YInPbCl6 (P312)

This crystal was modelled from ScInPbBr6 (P312) by replacing Br by Cl, then replacing Sc by Y.

Method
HSE06: hybrid DFT (VASP), gave the structure
r2SCAN: meta-GGA DFT (VASP), relaxed for itself
SevenNet-0: machine-learned potential, relaxed for itself
TASK: meta-GGA DFT (GPAW), at the HSE06 geometry

Computing times, on virtual CPUs of a shared AMD EPYC server
Method | k-points | One run
HSE06 (VASP) | 3×3×3 | not given
r2SCAN (VASP) | 4×4×4 | not given
TASK (GPAW) | 4×4×4 | 5.3 min on 4 CPUs
r2SCAN0 (VASP) | 2×2×2 | not given
SevenNet-0 | n/a | under 1 s on 1 CPU
One run is the wall time to compute the 9-atom cell from scratch, at fixed geometry with those k-points, plus any analysis of its bands, orbitals and charges, which differs between methods. Semilocal runs correct the energies, forces and stresses of HSE06 (VASP) for a coarse k-mesh, and a single run's time leaves them out.

Spin-orbit coupling is left out of the properties listed below, though the crystal holds Pb. TASK is a meta-GGA for band gaps, whose exchange depends strongly on the kinetic energy density, with LDA correlation. The HSE06 k-mesh is coarse, which can put its gap about 0.05 eV off.

Structure
The crystal is trigonal (P312). Its primitive cell in extended XYZ format, in Å:
9
Lattice="0 6.325 3.6517 0 -6.325 3.6517 6.7702 0 0" pbc="T T T"
Y 0 -2.108 3.652
Cl 1.509 -1.984 1.481
Cl 1.509 -0.29 4.845
Cl 1.509 -4.051 4.63
Cl 5.261 -1.984 5.823
Cl 5.261 -0.29 2.459
Cl 5.261 -4.051 2.674
In 3.385 2.108 3.652
Pb 0 0 0

Y has 6 Cl at 2.65 Å; In has 6 Cl at 3.27 Å; Pb has 6 Cl at 2.90 Å.

Properties
Property | Method and value
Band gap (eV) | HSE06 gives 4.69, r2SCAN gives 4.01, TASK gives 5.42
Formation energy (eV/atom) | HSE06 gives −1.717, r2SCAN gives −1.831, SevenNet-0 gives −1.687
Volume per atom (Å³) | HSE06 gives 34.75, r2SCAN gives 33.38, SevenNet-0 gives 34.80
Bulk modulus (GPa) | SevenNet-0 gives 17
Harmonic-mean hole mass (m_e) | r2SCAN gives 1.92

In HSE06 the valence edge is mainly Cl p and In s.

Stability
At 0 K, SevenNet-0 finds no imaginary vibration in a supercell of 72 atoms.